Orthorhombic Ho2Mn4Si5 from first principles

The starting structure is that of Sc2Cr4Si5 (Ibam), with Sc replaced by Ho, and Cr replaced by Mn.

VASP relaxed the atoms and the lattice in PBE, with PBE PAW potentials (Si, Mn_pv, Ho_3), a 520 eV cutoff, Gaussian smearing of 0.1 eV and 5×5×5 k-points along the computed cell's own vectors. The spins are collinear and spin–orbit coupling is left out, so no moment has an orbital part. An atom's moment is the part within a sphere round it, so the atoms' moments needn't add up to the cell's. In a test, such moments on V to Ni lay typically 0.2 to 0.4 μB from measured ordered moments. In a test, a search of spin orders like the one below ended with antiparallel spins for three in four known antiferromagnets, and with parallel ones for seven in eight ferromagnets.

Computing times, on virtual CPUs of a shared Intel Xeon server
Method | k-points | Work | Runs | Total CPU time
PBE (VASP) | 5×5×5 | 1 cell of 22 atoms, relaxed | 7 | 28 h
A total includes any relaxation, mostly from another method's geometry, and further runs for band edges, spin states, other properties or references, whose cells and meshes can differ.

The 4f electrons of Ho are frozen in the core, as in Ho³⁺, so no computed moment includes theirs. By Hund's rules the free ion has 10 μB, from spin and orbit together, and a crystal's field can lower that. The PBE formation energy is against the pure elements, each relaxed by the same method, and has no fitted corrections. In a test on known compounds, such values lay typically 0.05 eV per atom from measured enthalpies, and over 0.18 in one case of ten. It doesn't show whether the crystal is stable against other compounds.

The crystal is orthorhombic (Ibam). Its 22-atom cell in POSCAR format:
Ho2Mn4Si5
1.0
0 0 5.1531
7.6631 0 0
-3.8316 8.1273 2.5766
Si Mn Ho
10 8 4
Direct
0.25 0 0
0.7065 0.0083 0.587
0.2935 0.9917 0.413
0.7935 0.4213 0.413
0.75 0 0
0.4342 0.5009 0.1317
0.5658 0.4991 0.8683
0.0658 0.3693 0.8683
0.9342 0.6307 0.1317
0.2065 0.5787 0.587
0.5584 0.6916 0.3832
0.0584 0.6916 0.3832
0.4416 0.3084 0.6168
0.0568 0.6928 0.8864
0.9432 0.3072 0.1136
0.4432 0.8064 0.1136
0.5568 0.1936 0.8864
0.9416 0.3084 0.6168
0.3575 0.2673 0.285
0.8575 0.0177 0.285
0.1425 0.9823 0.715
0.6425 0.7327 0.715

Spin moments in μB, without the 4f electrons of Ho, in the same order of atoms:
PBE: 0.00 −0.02 0.02 0.02 0.00 0.04 −0.04 −0.04 0.04 −0.02 −2.06 −2.05 2.06 1.26 −1.26 −1.26 1.26 2.05 0.01 0.01 −0.01 −0.01

Property | Method and value
Net spin moment of the 22-atom cell, without the 4f electrons of Ho | PBE gives 0.00 μB
Formation energy | PBE gives −0.456 eV/atom
Volume | PBE gives 14.59 Å³ per atom

In PBE the state given has antiparallel spins that cancel, and no gap or one of under 0.1 eV. Its spins started with sizes of 4 μB on Mn. The crystal was first relaxed from a start with parallel spins, and two other patterns of signs were then tried at that geometry. The lower lay 23 meV per atom of Mn below the first state, so it was relaxed in its turn and is the one given. The first had antiparallel spins that don't cancel, with a net moment of 5.07 μB for this cell. An order that wasn't tried may lie lower. The relaxation kept the symmetry of the atoms and their starting spins. Any distortions of under 0.02 Å were then averaged out.